Relaxed structures: Si2GeSn

Films of Si2GeSn with (11-20) faces were cut to different thicknesses. Hydrogen caps every broken bond. Indices refer to the conventional cell of the ordered crystal (R3m). On the cubic axes of the simpler crystal in which Ge and Sn aren't told apart, (11-20) is of the type {110}. The in-plane lattice was held at the bulk's, and all atoms relaxed.

Si2GeSn (R3m), relaxed in r2SCAN:
{"group": "R3m", "cell": {"a": 4.09, "c": 20.102}, "sites": [["Ge", "3a", 0, 0, 0.7503], ["Si", "3a", 0, 0, 0.3796], ["Si", "3a", 0, 0, 0.8698], ["Sn", "3a", 0, 0, 0.2502]]}

The (11-20) surface of Si2GeSn (R3m), 4.1 Å film, hydrogen-capped, relaxed in r2SCAN:
16
Lattice="7.1047 0.0024 0 -2.3565 6.6803 0 0 0 17.8802" pbc="T T F"
H 1.958 1 6.482
H 4.288 4.608 6.749
H 0.621 4.816 6.718
H 5.142 1.169 6.768
Sn 1.191 1.655 7.874
Si 1.295 4.224 7.91
Si 5.874 0.76 8.003
Ge 3.534 5.041 8.018
Ge 4.713 1.701 9.862
Si 4.695 4.1 9.877
Si 2.473 0.884 9.97
Sn 0.012 4.996 10.006
H 5.466 1.267 11.131
H 3.964 4.509 11.113
H 1.799 1.476 11.163
H 0.78 4.34 11.398

The (11-20) surface of Si2GeSn (R3m), 4.1 Å film, hydrogen-capped, relaxed in PBE:
16
Lattice="7.1676 0 0 -2.3796 6.7457 0 0 0 17.8802" pbc="T T F"
H 1.968 1.017 6.462
H 4.316 4.659 6.721
H 0.628 4.848 6.703
H 5.198 1.178 6.758
Sn 1.199 1.673 7.87
Si 1.306 4.26 7.908
Si 5.93 0.765 8.003
Ge 3.562 5.091 8.01
Ge 4.752 1.718 9.871
Si 4.74 4.138 9.877
Si 2.496 0.887 9.972
Sn 0.009 5.046 10.011
H 4.008 4.551 11.123
H 5.506 1.286 11.159
H 1.817 1.475 11.177
H 0.778 4.39 11.418

The (11-20) surface of Si2GeSn (R3m), 6.2 Å film, hydrogen-capped, relaxed in r2SCAN:
20
Lattice="7.1047 0.0024 0 -2.3565 6.6803 0 0 0 19.9451" pbc="T T F"
H 1.914 0.957 6.472
H 0.672 4.83 6.667
H 5.098 1.161 6.836
H 4.334 4.635 6.803
Sn 1.177 1.657 7.861
Si 1.307 4.223 7.874
Si 5.854 0.771 8.064
Ge 3.546 5.038 8.064
Si 2.446 0.891 9.973
Ge 4.714 1.684 9.973
Si 4.68 4.123 9.973
Sn 0.024 4.999 9.973
Si 5.854 0.771 11.881
Ge 3.546 5.038 11.881
Sn 1.177 1.657 12.085
Si 1.307 4.223 12.072
H 5.098 1.161 13.109
H 4.334 4.635 13.142
H 0.672 4.83 13.278
H 1.914 0.957 13.474

The (11-20) surface of Si2GeSn (R3m), 6.2 Å film, hydrogen-capped, relaxed in PBE:
20
Lattice="7.1676 0 0 -2.3796 6.7457 0 0 0 19.9451" pbc="T T F"
H 1.932 0.981 6.443
H 0.674 4.862 6.644
H 5.158 1.17 6.811
H 4.361 4.677 6.772
Sn 1.187 1.675 7.848
Si 1.313 4.26 7.864
Ge 3.571 5.086 8.049
Si 5.912 0.775 8.051
Si 2.467 0.898 9.973
Ge 4.757 1.699 9.973
Si 4.718 4.163 9.973
Sn 0.019 5.051 9.973
Si 5.912 0.775 11.894
Ge 3.571 5.086 11.896
Sn 1.187 1.675 12.097
Si 1.313 4.26 12.081
H 5.158 1.17 13.135
H 4.361 4.677 13.173
H 0.674 4.862 13.301
H 1.932 0.981 13.503

The (11-20) surface of Si2GeSn (R3m), 8.3 Å film, hydrogen-capped, relaxed in r2SCAN:
24
Lattice="7.1047 0.0024 0 -2.3565 6.6803 0 0 0 22.0101" pbc="T T F"
H 1.888 0.953 6.436
H 0.692 4.842 6.65
H 5.078 1.159 6.888
H 4.36 4.633 6.864
Sn 1.18 1.658 7.838
Si 1.306 4.222 7.861
Si 5.862 0.772 8.101
Ge 3.54 5.038 8.106
Si 2.455 0.885 9.945
Ge 4.726 1.678 10.021
Si 4.663 4.131 10.029
Sn 0.014 4.999 9.957
Si 5.841 0.79 11.981
Ge 3.547 5.018 11.989
Sn 1.192 1.659 12.053
Si 1.277 4.226 12.065
Ge 4.719 1.697 13.905
Si 4.684 4.112 13.909
Si 2.485 0.882 14.149
Sn 0.002 4.998 14.172
H 5.538 1.293 15.146
H 3.9 4.499 15.122
H 1.871 1.502 15.36
H 0.71 4.293 15.574

The (11-20) surface of Si2GeSn (R3m), 8.3 Å film, hydrogen-capped, relaxed in PBE:
24
Lattice="7.1676 0 0 -2.3796 6.7457 0 0 0 22.0101" pbc="T T F"
H 1.906 0.975 6.397
H 0.693 4.876 6.622
H 4.389 4.675 6.822
H 5.135 1.168 6.854
Sn 1.189 1.676 7.815
Si 1.315 4.259 7.844
Si 5.919 0.776 8.078
Ge 3.567 5.086 8.08
Si 2.475 0.892 9.935
Ge 4.767 1.693 10.012
Si 4.703 4.17 10.02
Sn 0.012 5.049 9.952
Si 5.893 0.797 11.99
Ge 3.577 5.065 11.998
Sn 1.201 1.676 12.058
Si 1.285 4.265 12.075
Ge 4.757 1.713 13.93
Si 4.729 4.149 13.932
Si 2.504 0.886 14.166
Sn 0 5.049 14.195
H 5.579 1.303 15.188
H 3.945 4.541 15.156
H 1.883 1.503 15.389
H 0.716 4.348 15.613

The (11-20) surface of Si2GeSn (R3m), 10.3 Å film, hydrogen-capped, relaxed in r2SCAN:
28
Lattice="7.1047 0.0024 0 -2.3565 6.6803 0 0 0 24.075" pbc="T T F"
H 1.857 0.94 6.424
H 0.725 4.848 6.629
H 5.057 1.155 6.938
H 4.386 4.644 6.908
Sn 1.175 1.66 7.831
Si 1.315 4.222 7.849
Si 5.86 0.773 8.14
Ge 3.544 5.037 8.14
Si 2.45 0.884 9.935
Sn 0.017 5 9.938
Ge 4.718 1.678 10.061
Si 4.67 4.131 10.065
Si 5.822 0.798 12.038
Sn 1.178 1.66 12.038
Si 1.286 4.219 12.038
Ge 3.558 5.012 12.038
Ge 4.718 1.678 14.014
Si 4.67 4.131 14.01
Si 2.45 0.884 14.14
Sn 0.017 5 14.137
Si 5.86 0.773 15.935
Ge 3.544 5.037 15.935
Sn 1.175 1.66 16.244
Si 1.315 4.222 16.226
H 5.057 1.155 17.137
H 4.386 4.644 17.167
H 0.725 4.848 17.446
H 1.857 0.94 17.651

The (11-20) surface of Si2GeSn (R3m), 10.3 Å film, hydrogen-capped, relaxed in PBE:
28
Lattice="7.1676 0 0 -2.3796 6.7457 0 0 0 24.075" pbc="T T F"
H 1.878 0.964 6.378
H 0.724 4.881 6.59
H 5.116 1.165 6.893
H 4.413 4.686 6.857
Sn 1.185 1.678 7.801
Si 1.322 4.259 7.822
Si 5.918 0.777 8.107
Ge 3.57 5.086 8.105
Si 2.471 0.891 9.917
Sn 0.014 5.051 9.923
Ge 4.76 1.693 10.042
Si 4.709 4.17 10.045
Si 5.875 0.805 12.038
Sn 1.19 1.677 12.038
Si 1.292 4.258 12.038
Ge 3.587 5.059 12.038
Ge 4.76 1.693 14.033
Si 4.709 4.17 14.03
Si 2.471 0.891 14.158
Sn 0.014 5.051 14.152
Si 5.918 0.777 15.968
Ge 3.57 5.086 15.97
Sn 1.185 1.678 16.274
Si 1.322 4.259 16.253
H 5.116 1.165 17.182
H 4.413 4.686 17.218
H 0.724 4.881 17.485
H 1.878 0.964 17.697
